Crystal record: Ti4InAlC2 (P-6m2)

The starting structure is that of Ti2AlN (P6_3/mmc), with half of the Al replaced by In and N replaced by C in one ordered arrangement.

PBE: plane-wave DFT (GPAW), gave the structure
PET-OMat-S: machine-learned potential, relaxed for itself
PBEsol: plane-wave DFT (VASP), relaxed for itself

Computing times, on virtual CPUs of a shared server
Method | k-points | One run
PBE (GPAW) | 14×14×3 | 2.4 min on 2 CPUs
PBEsol (VASP) | 14×14×3 | not given
r2SCAN (VASP) | 14×14×3 | not given
PET-OMat-S | n/a | under 1 s on 1 CPU
One run is the wall time to compute the 8-atom cell from scratch, at fixed geometry with those k-points, plus any analysis of its bands, orbitals and charges, which differs between methods.

The density of states is a broadened average over interpolated bands, and can be 20% or more from the value at the Fermi level itself. The formation energy's elemental references include diamond-cubic C.

Hexagonal, P-6m2 (No. 187), with a = 3.106 Å, c = 13.957 Å
C 2h (1/3, 2/3, 0.2450)
Al 1a (0, 0, 0)
Ti 2i (2/3, 1/3, 0.1629), 2g (0, 0, 0.3248)
In 1f (2/3, 1/3, 1/2)

Formation energy (eV/atom): PBE gives −0.726, PET-OMat-S gives −0.717, PBEsol gives −0.752
Volume per atom (Å³): PBE gives 14.57, PET-OMat-S gives 14.61, PBEsol gives 14.16
Bulk modulus (GPa): PET-OMat-S gives 130
Density of states at E_F (states/eV per atom): PBE gives 0.33, PBEsol gives 0.32

It has no band gap in PBE, and the states at the Fermi level are mainly Ti d.

At 0 K, PET-OMat-S finds no imaginary vibration in a supercell of 32 atoms.